Crystal record: Au4SnSiBi4 (Pm)

This crystal was derived from Au2SnBi2 (P21/m) by replacing 50% of the Sn by Si in an ordered pattern.

How was it computed?
We optimised the atoms and lattice with plane-wave PBEsol, keeping the symmetry. For comparison we relaxed it with the hybrid HSE06 and the machine-learned potential PET-OMAD-S.

Computing times, on virtual CPUs of a shared AMD EPYC server
Method | k-points | One run
PBEsol | 6×7×3 | 96 s on 1 CPU
r2SCAN | 6×7×3 | 75 s on 1 CPU
HSE06 | 6×7×3 | 75 s on 8 CPUs
HISS | 6×7×3 | 87 s on 8 CPUs
PET-OMAD-S | n/a | under 1 s on 1 CPU
One run is the wall time to compute the 10-atom cell from scratch, at fixed geometry with those k-points, plus any analysis of its bands, orbitals and charges, which differs between methods.

HSE06 tends to make a metal's bands too wide and its moments too large, so a GGA is often nearer to measurement. The density of states is a broadened average over interpolated bands, and can be 20% or more from the value at the Fermi level itself.

What does the calculation predict?
Formation energy (eV/atom): PBEsol gives 0.024, HSE06 gives 0.085, PET-OMAD-S gives 0.024
Volume per atom (Å³): PBEsol gives 25.13, HSE06 gives 26.26, PET-OMAD-S gives 25.01
Bulk modulus (GPa): PBEsol gives 65, PET-OMAD-S gives 60
Density of states within 0.4 eV of E_F (states/eV per atom): PBEsol gives 0.45, HSE06 gives 0.32

It has no band gap in PBEsol. It has none in HSE06 or HISS either.

What is known of its stability?
At 0 K, PBEsol finds no imaginary vibration at the zone centre, though r2SCAN in a DFT program finds a vibration that is very soft or unstable. In PBEsol it is unstable against its elements.

Where are the atoms?
data_Au4SnSiBi4
_symmetry_space_group_name_H-M 'Pm'
_symmetry_Int_Tables_number 6
_cell_length_a 5.637
_cell_length_b 4.07
_cell_length_c 10.954
_cell_angle_alpha 90
_cell_angle_beta 90.57
_cell_angle_gamma 90
loop_
_atom_site_label
_atom_site_fract_x
_atom_site_fract_y
_atom_site_fract_z
Si1 0.844 0 0.7216
Sn1 0.0733 0.5 0.2596
Au1 0.1146 0 0.5541
Au2 0.8158 0.5 0.4641
Au3 0.2945 0 0.1316
Au4 0.8187 0.5 0.8537
Bi1 0.4906 0 0.3767
Bi2 0.4572 0.5 0.6501
Bi3 0.7862 0 0.0435
Bi4 0.3051 0.5 0.945